Crystal record: MgZrNi4 (F-43m)

MgZrNi4 was built from MgHfNi4 (F-43m) by replacing Hf by Zr.

Method
We optimised the atoms and lattice with plane-wave r2SCAN in our DFT code, keeping the symmetry. For comparison we relaxed it with the hybrid HSE06 (our DFT code).

Computing times, on virtual CPUs of a shared AMD EPYC server
Method | k-points | One run
r2SCAN (our DFT code) | 10×10×10 | 39 s on 1 CPU
LAK (VASP) | 10×10×10 | not given
rMS-RPBEl (VASP) | 10×10×10 | not given
HSE06 (our DFT code) | 8×8×8 | 73 s on 6 CPUs
One run is the wall time to compute the 6-atom cell from scratch, at fixed geometry with those k-points, plus any analysis of its bands, orbitals and charges, which differs between methods.

The properties listed below are for a state with no moment on Ni. The plasma energy is the unscreened one, from the bands' slopes on the Fermi surface, which was sampled on a fine grid of its own, and not on the k-mesh. It is not the plasmon's energy, which is shifted by transitions between bands. Among metals that have been measured, Drude fits to optical data mostly come within 10% of such values for simple and noble metals. They are up to about 40% lower for transition metals and their compounds, and lower still for strongly correlated ones. The resistivity is only the part that phonons cause in a perfect, ordered crystal, by the Boltzmann equation with harmonic phonons and no thermal expansion. In tests, half of 74 compounds measured 1.1 to 2 times r2SCAN's value, or 1.2 to 2.1 times PBEsol's, in part from their defects. A quarter measured more, carbides often several times as much, and a few about a third less than was computed. HSE06 tends to make a metal's bands too wide and its moments too large, so a GGA is often nearer to measurement.

Structure
Cubic, F-43m (No. 216), with a = 6.803 Å
Mg 4a (0, 0, 0)
Ni 16e (0.126, 0.126, 0.626)
Zr 4c (1/4, 1/4, 1/4)

Properties
Property | Method and value
Formation energy (eV/atom) | r2SCAN gives −0.385, HSE06 gives −0.325
Volume per atom (Å³) | r2SCAN gives 13.12, HSE06 gives 13.10
Resistivity from phonons at 300 K (mean over directions), in μΩ cm | r2SCAN gives 23.2
Drude plasma energy (mean over directions), in eV | r2SCAN gives 2.68

It has no band gap in r2SCAN, and the states at the Fermi level are mainly Ni d. It has none in HSE06 either.

Stability
At 0 K, r2SCAN finds no imaginary vibration in a supercell of 162 atoms.